Relaxed structures: Pr2SnGe2

In Pr2SnGe2, every Ge atom was replaced by Si, Pd, Au or Pb. Each began in the structure of Pr2SnGe2, and the atoms and the lattice relaxed within its symmetry.

Pr2SnPd2 (P4/mbm), held on the lattice of Pr2SnGe2, spin-polarized, relaxed in PBEsol (VASP):
{"group": "P4/mbm", "cell": {"a": 7.394, "c": 4.342}, "sites": [["Pd", "4g", 0.131, 0.631, 0], ["Pr", "4h", 0.1784, 0.3216, 0.5], ["Sn", "2a", 0, 0, 0]]}
